Crystal record: Cd5S2Te3 (R3m)

Cd5S2Te3 was modelled from Zn5S2Te3 (R3m; itself made from ZnTe by substitution) by replacing Zn by Cd.

How was it computed?
We optimised the atoms and lattice with plane-wave r2SCAN, keeping the symmetry. We then ran the hybrid HSE06 on the result. For comparison we relaxed it with PBEsol.

Computing times, on virtual CPUs of a shared Intel Xeon server
Method | k-points | One run
r2SCAN | 9×9×9 | 5.9 min on 4 CPUs
PBEsol | 9×9×9 | 4.4 min on 4 CPUs
HSE06 | 5×5×5 | 3 min on 8 CPUs
HSEsol | 5×5×5 | 3.5 min on 8 CPUs
One run is the wall time to compute the 10-atom cell from scratch, at fixed geometry with those k-points, plus any analysis of its bands, orbitals and charges, which differs between methods.

Spin-orbit coupling is left out of the properties listed below, though the crystal holds Te. The formation energy's elemental references include the S8 molecule.

Where are the atoms?
The crystal is trigonal (R3m). Its primitive cell in fractional coordinates:
a, b, c = 4.442, 4.442, 18.373 Å; α, β, γ = 96.94°, 96.94°, 60°
S 0.1493 0.1493 0.448
S 0.3519 0.3519 0.0556
Cd 0.3053 0.3053 0.916
Cd 0.9003 0.9003 0.7008
Cd 0.4949 0.4949 0.4847
Cd 0.1028 0.1028 0.3084
Cd 0.6975 0.6975 0.0924
Te 0.9519 0.9519 0.8556
Te 0.5469 0.5469 0.6406
Te 0.7494 0.7494 0.2482

What is known of its stability?
At 0 K, the machine-learned potential PET-OMat-S finds no imaginary vibration in a supercell of 40 atoms.

What does the calculation predict?
Property | r2SCAN | HSE06 | PBEsol
Band gap (eV) | 0.50 | 0.90 | 0.04
Formation energy (eV/atom) | −0.621 | n/a | −0.440
Volume per atom (Å³) | 31.09 | n/a | 30.17
Harmonic-mean electron mass (m_e) | 0.105 | n/a | n/a
Harmonic-mean hole mass (m_e) | 0.24 | n/a | n/a

In r2SCAN the gap is direct; the valence edge is mainly Te p; the conduction edge is mainly Cd s.